Relaxed structures: LaYAgZn

Films of LaYAgZn with (110) faces were cut to different thicknesses. Each has the bulk's composition, and bare surfaces. The in-plane lattice was held at the bulk's, and all atoms relaxed.

LaYAgZn (P4mm), relaxed in PBEsol:
{"group": "P4mm", "cell": {"a": 3.62, "c": 7.322}, "sites": [["Ag", "1b", 0.5, 0.5, 0.7136], ["La", "1a", 0, 0, 0.9991], ["Y", "1a", 0, 0, 0.4851], ["Zn", "1b", 0.5, 0.5, 0.2633]]}

The (110) surface of LaYAgZn (P4mm), 5.1 Å film, relaxed in r2SCAN:
8
Lattice="7.4471 0 0 0 5.185 0 0 0 15.5581" pbc="T T F"
La 0.021 2.592 6.376
Y 3.833 2.592 6.494
Zn 5.563 0 6.717
Ag 2.043 0 6.82
Ag 2.043 2.592 8.738
Zn 5.563 2.592 8.841
Y 3.833 0 9.064
La 0.021 0 9.182

The (110) surface of LaYAgZn (P4mm), 5.1 Å film, relaxed in PBEsol:
8
Lattice="7.3227 0 0 0 5.1187 0 0 0 15.5581" pbc="T T F"
La 0.027 2.559 6.356
Y 3.767 2.559 6.497
Ag 1.976 0 6.846
Zn 5.498 0 6.752
Ag 1.976 2.559 8.713
Zn 5.498 2.559 8.806
Y 3.767 0 9.061
La 0.027 0 9.202

The (110) surface of LaYAgZn (P4mm), 7.7 Å film, relaxed in r2SCAN:
12
Lattice="7.4471 0 0 0 5.185 0 0 0 18.1161" pbc="T T F"
La 7.446 2.592 6.432
Zn 5.507 0 6.533
Y 3.851 2.592 6.542
Ag 2.093 0 6.675
Y 3.834 0 9.058
La 7.445 0 9.058
Ag 2.144 2.592 9.058
Zn 5.506 2.592 9.058
Ag 2.093 0 11.441
Zn 5.507 0 11.583
Y 3.851 2.592 11.574
La 7.446 2.592 11.684

The (110) surface of LaYAgZn (P4mm), 7.7 Å film, relaxed in PBEsol:
12
Lattice="7.3227 0 0 0 5.1187 0 0 0 18.1161" pbc="T T F"
La 0.003 2.559 6.505
Y 3.773 2.559 6.545
Zn 5.415 0 6.575
Ag 2.058 0 6.696
La 0.003 0 9.058
Y 3.776 0 9.058
Ag 2.127 2.559 9.058
Zn 5.402 2.559 9.058
Ag 2.058 0 11.42
Zn 5.415 0 11.541
La 0.003 2.559 11.611
Y 3.773 2.559 11.571

The (110) surface of LaYAgZn (P4mm), 10.2 Å film, relaxed in r2SCAN:
16
Lattice="7.4471 0 0 0 5.185 0 0 0 20.6742" pbc="T T F"
La 0.052 2.592 6.415
Y 3.851 2.592 6.529
Zn 5.493 0 6.583
Ag 2.138 0 6.676
Ag 2.099 2.592 8.901
Zn 5.501 2.592 8.992
Y 3.813 0 9.125
La 7.421 0 9.053
Y 3.813 2.592 11.549
La 7.421 2.592 11.621
Zn 5.501 0 11.682
Ag 2.099 0 11.773
Ag 2.138 2.592 13.998
Y 3.851 0 14.145
Zn 5.493 2.592 14.092
La 0.052 0 14.26

The (110) surface of LaYAgZn (P4mm), 10.2 Å film, relaxed in PBEsol:
16
Lattice="7.3227 0 0 0 5.1187 0 0 0 20.6742" pbc="T T F"
La 0.042 2.559 6.491
Y 3.763 2.559 6.519
Ag 2.069 0 6.743
Zn 5.423 0 6.653
Ag 2.091 2.559 8.906
Zn 5.394 2.559 8.965
Y 3.765 0 9.133
La 7.314 0 9.135
Y 3.765 2.559 11.542
La 7.314 2.559 11.539
Zn 5.394 0 11.709
Ag 2.091 0 11.768
Ag 2.069 2.559 13.931
Zn 5.423 2.559 14.021
La 0.042 0 14.183
Y 3.763 0 14.155
